Relaxed structures: AuInSn

In AuInSn, every In atom was replaced by Pd, Ag or Sb. Each began in the structure of AuInSn, and the atoms and the lattice relaxed within its symmetry.

AuInSn (P4/nmm), relaxed in r2SCAN (our DFT code):
{"group": "P4/nmm", "origin": 2, "cell": {"a": 4.301, "c": 7.503}, "sites": [["Au", "2c", 0.25, 0.25, 0.7405], ["In", "2a", 0.25, 0.75, 0], ["Sn", "2c", 0.25, 0.25, 0.3724]]}

AuInSn (P4/nmm), relaxed in PBEsol (our DFT code):
{"group": "P4/nmm", "origin": 2, "cell": {"a": 4.251, "c": 7.482}, "sites": [["Au", "2c", 0.25, 0.25, 0.7382], ["In", "2a", 0.25, 0.75, 0], ["Sn", "2c", 0.25, 0.25, 0.3691]]}

AuInSn (P4/nmm), relaxed in AM05 (VASP):
{"group": "P4/nmm", "origin": 2, "cell": {"a": 4.249, "c": 7.464}, "sites": [["Au", "2c", 0.25, 0.25, 0.7369], ["In", "2a", 0.25, 0.75, 0], ["Sn", "2c", 0.25, 0.25, 0.368]]}

AuInSn (P4/nmm), relaxed in r2SCAN+SOC (our DFT code):
{"group": "P4/nmm", "origin": 2, "cell": {"a": 4.307, "c": 7.432}, "sites": [["Au", "2c", 0.25, 0.25, 0.7417], ["In", "2a", 0.25, 0.75, 0], ["Sn", "2c", 0.25, 0.25, 0.3715]]}

AuInSn (P4/nmm), relaxed in MS0 (VASP):
{"group": "P4/nmm", "origin": 2, "cell": {"a": 4.272, "c": 7.349}, "sites": [["Au", "2c", 0.25, 0.25, 0.7397], ["In", "2a", 0.25, 0.75, 0], ["Sn", "2c", 0.25, 0.25, 0.367]]}

AuInSn (P4/nmm), relaxed in HSEsol (our DFT code):
{"group": "P4/nmm", "origin": 2, "cell": {"a": 4.232, "c": 7.455}, "sites": [["Au", "2c", 0.25, 0.25, 0.7388], ["In", "2a", 0.25, 0.75, 0], ["Sn", "2c", 0.25, 0.25, 0.37]]}

AuInSn (P4/nmm), relaxed in HSE06 (our DFT code):
{"group": "P4/nmm", "origin": 2, "cell": {"a": 4.284, "c": 7.543}, "sites": [["Au", "2c", 0.25, 0.25, 0.7381], ["In", "2a", 0.25, 0.75, 0], ["Sn", "2c", 0.25, 0.25, 0.3703]]}

AuInSn (P4/nmm), relaxed in vdW-DF-C09 (SIESTA):
{"group": "P4/nmm", "origin": 2, "cell": {"a": 4.252, "c": 7.696}, "sites": [["Au", "2c", 0.25, 0.25, 0.7341], ["In", "2a", 0.25, 0.75, 0], ["Sn", "2c", 0.25, 0.25, 0.3704]]}

AuPdSn (P4/nmm), relaxed in PBEsol (our DFT code):
{"group": "P4/nmm", "origin": 2, "cell": {"a": 4.099, "c": 6.601}, "sites": [["Au", "2c", 0.25, 0.25, 0.6977], ["Pd", "2a", 0.25, 0.75, 0], ["Sn", "2c", 0.25, 0.25, 0.2882]]}

AuPdSn (P4/nmm), relaxed in r2SCAN+SOC (our DFT code):
{"group": "P4/nmm", "origin": 2, "cell": {"a": 4.132, "c": 6.617}, "sites": [["Au", "2c", 0.25, 0.25, 0.697], ["Pd", "2a", 0.25, 0.75, 0], ["Sn", "2c", 0.25, 0.25, 0.2876]]}

AuPdSn (P4/nmm), relaxed in HSE06 (our DFT code):
{"group": "P4/nmm", "origin": 2, "cell": {"a": 4.145, "c": 6.603}, "sites": [["Au", "2c", 0.25, 0.25, 0.6923], ["Pd", "2a", 0.25, 0.75, 0], ["Sn", "2c", 0.25, 0.25, 0.2817]]}

AuPdSn (P4/nmm), relaxed in vdW-DF-C09 (SIESTA):
{"group": "P4/nmm", "origin": 2, "cell": {"a": 4.11, "c": 6.659}, "sites": [["Au", "2c", 0.25, 0.25, 0.7021], ["Pd", "2a", 0.25, 0.75, 0], ["Sn", "2c", 0.25, 0.25, 0.2906]]}

AuAgSn (P4/nmm), relaxed in PBEsol (our DFT code):
{"group": "P4/nmm", "origin": 2, "cell": {"a": 4.118, "c": 6.996}, "sites": [["Ag", "2a", 0.25, 0.75, 0], ["Au", "2c", 0.25, 0.25, 0.7139], ["Sn", "2c", 0.25, 0.25, 0.3227]]}

AuAgSn (P4/nmm), relaxed in AM05 (VASP):
{"group": "P4/nmm", "origin": 2, "cell": {"a": 4.113, "c": 6.979}, "sites": [["Ag", "2a", 0.25, 0.75, 0], ["Au", "2c", 0.25, 0.25, 0.713], ["Sn", "2c", 0.25, 0.25, 0.3223]]}

AuAgSn (P4/nmm), relaxed in r2SCAN+SOC (our DFT code):
{"group": "P4/nmm", "origin": 2, "cell": {"a": 4.139, "c": 7.075}, "sites": [["Ag", "2a", 0.25, 0.75, 0], ["Au", "2c", 0.25, 0.25, 0.712], ["Sn", "2c", 0.25, 0.25, 0.3246]]}

AuAgSn (P4/nmm), relaxed in MS0 (VASP):
{"group": "P4/nmm", "origin": 2, "cell": {"a": 4.098, "c": 7.01}, "sites": [["Ag", "2a", 0.25, 0.75, 0], ["Au", "2c", 0.25, 0.25, 0.7115], ["Sn", "2c", 0.25, 0.25, 0.3245]]}

AuAgSn (P4/nmm), relaxed in HSEsol (our DFT code):
{"group": "P4/nmm", "origin": 2, "cell": {"a": 4.123, "c": 6.938}, "sites": [["Ag", "2a", 0.25, 0.75, 0], ["Au", "2c", 0.25, 0.25, 0.7105], ["Sn", "2c", 0.25, 0.25, 0.3182]]}

AuAgSn (P4/nmm), relaxed in HSE06 (our DFT code):
{"group": "P4/nmm", "origin": 2, "cell": {"a": 4.176, "c": 7.035}, "sites": [["Ag", "2a", 0.25, 0.75, 0], ["Au", "2c", 0.25, 0.25, 0.7101], ["Sn", "2c", 0.25, 0.25, 0.3196]]}

AuAgSn (P4/nmm), relaxed in vdW-DF-C09 (SIESTA):
{"group": "P4/nmm", "origin": 2, "cell": {"a": 4.125, "c": 7.121}, "sites": [["Ag", "2a", 0.25, 0.75, 0], ["Au", "2c", 0.25, 0.25, 0.7183], ["Sn", "2c", 0.25, 0.25, 0.3277]]}

AuSbSn (P4/nmm), unstable to distortion according to a learned potential, relaxed in PBEsol (our DFT code):
{"group": "P4/nmm", "origin": 2, "cell": {"a": 4.234, "c": 8.016}, "sites": [["Au", "2c", 0.25, 0.25, 0.7082], ["Sb", "2a", 0.25, 0.75, 0], ["Sn", "2c", 0.25, 0.25, 0.3644]]}

AuSbSn (P4/nmm), unstable to distortion according to a learned potential, relaxed in r2SCAN+SOC (our DFT code):
{"group": "P4/nmm", "origin": 2, "cell": {"a": 4.193, "c": 8.477}, "sites": [["Au", "2c", 0.25, 0.25, 0.6902], ["Sb", "2a", 0.25, 0.75, 0], ["Sn", "2c", 0.25, 0.25, 0.3652]]}

AuSbSn (P4/nmm), unstable to distortion according to a learned potential, relaxed in HSE06 (our DFT code):
{"group": "P4/nmm", "origin": 2, "cell": {"a": 4.267, "c": 8.092}, "sites": [["Au", "2c", 0.25, 0.25, 0.7083], ["Sb", "2a", 0.25, 0.75, 0], ["Sn", "2c", 0.25, 0.25, 0.3654]]}

AuSbSn (P4/nmm), unstable to distortion according to a learned potential, relaxed in vdW-DF-C09 (SIESTA):
{"group": "P4/nmm", "origin": 2, "cell": {"a": 4.27, "c": 8.125}, "sites": [["Au", "2c", 0.25, 0.25, 0.7103], ["Sb", "2a", 0.25, 0.75, 0], ["Sn", "2c", 0.25, 0.25, 0.3669]]}

AuPdSn (P4/nmm), held on the lattice of AuInSn, relaxed in r2SCAN (our DFT code):
{"group": "P4/nmm", "origin": 2, "cell": {"a": 4.305, "c": 7.492}, "sites": [["Au", "2c", 0.25, 0.25, 0.7407], ["Pd", "2a", 0.25, 0.75, 0], ["Sn", "2c", 0.25, 0.25, 0.2612]]}

AuPdSn (P4/nmm), held on the lattice of AuInSn, relaxed in PBEsol (our DFT code):
{"group": "P4/nmm", "origin": 2, "cell": {"a": 4.251, "c": 7.482}, "sites": [["Au", "2c", 0.25, 0.25, 0.7399], ["Pd", "2a", 0.25, 0.75, 0], ["Sn", "2c", 0.25, 0.25, 0.2688]]}

AuPdSn (P4/nmm), held on the lattice of AuInSn, relaxed in r2SCAN+SOC (our DFT code):
{"group": "P4/nmm", "origin": 2, "cell": {"a": 4.307, "c": 7.431}, "sites": [["Au", "2c", 0.25, 0.25, 0.7389], ["Pd", "2a", 0.25, 0.75, 0], ["Sn", "2c", 0.25, 0.25, 0.2664]]}

AuPdSn (P4/nmm), held on the lattice of AuInSn, relaxed in HSE06 (our DFT code):
{"group": "P4/nmm", "origin": 2, "cell": {"a": 4.285, "c": 7.541}, "sites": [["Au", "2c", 0.25, 0.25, 0.7389], ["Pd", "2a", 0.25, 0.75, 0], ["Sn", "2c", 0.25, 0.25, 0.2556]]}

AuPdSn (P4/nmm), held on the lattice of AuInSn, relaxed in vdW-DF-C09 (SIESTA):
{"group": "P4/nmm", "origin": 2, "cell": {"a": 4.252, "c": 7.696}, "sites": [["Au", "2c", 0.25, 0.25, 0.7506], ["Pd", "2a", 0.25, 0.75, 0], ["Sn", "2c", 0.25, 0.25, 0.2691]]}
